Relaxed structures: TlPbI3

In TlPbI3, a fraction x of the Tl atoms was replaced by In. Every composition used one cell of 10 atoms with 2 of these sites, and the atoms and the lattice relaxed.

TlPbI3 (Cmcm), relaxed in AM05 (VASP):
{"group": "Cmcm", "cell": {"a": 4.62, "b": 15.231, "c": 11.795}, "sites": [["I", "4c", 0, 0.0835, 0.25], ["I", "8f", 0, 0.3591, 0.0579], ["Pb", "4a", 0, 0, 0], ["Tl", "4c", 0, 0.2495, 0.75]]}

TlInPb2I6 (Amm2), relaxed in AM05 (VASP):
{"group": "Amm2", "cell": {"a": 11.765, "b": 4.614, "c": 15.164}, "sites": [["I", "2a", 0, 0, 0.0838], ["I", "2b", 0.5, 0, 0.9133], ["I", "4c", 0.193, 0, 0.3587], ["I", "4c", 0.3116, 0, 0.6412], ["In", "2b", 0.5, 0, 0.2495], ["Pb", "4c", 0.2508, 0, 0.0007], ["Tl", "2a", 0, 0, 0.7521]]}

TlInPb2I6 (Amm2), relaxed in r2SCAN (our DFT code):
{"group": "Amm2", "cell": {"a": 11.887, "b": 4.66, "c": 15.179}, "sites": [["I", "2a", 0, 0, 0.0811], ["I", "2b", 0.5, 0, 0.9156], ["I", "4c", 0.1922, 0, 0.3581], ["I", "4c", 0.3099, 0, 0.6415], ["In", "2b", 0.5, 0, 0.251], ["Pb", "4c", 0.2503, 0, 0.0006], ["Tl", "2a", 0, 0, 0.7517]]}

InPbI3 (Cmcm), relaxed in AM05 (VASP):
{"group": "Cmcm", "cell": {"a": 4.608, "b": 15.103, "c": 11.735}, "sites": [["I", "4c", 0, 0.0869, 0.25], ["I", "8f", 0, 0.3584, 0.0609], ["In", "4c", 0, 0.2478, 0.75], ["Pb", "4a", 0, 0, 0]]}
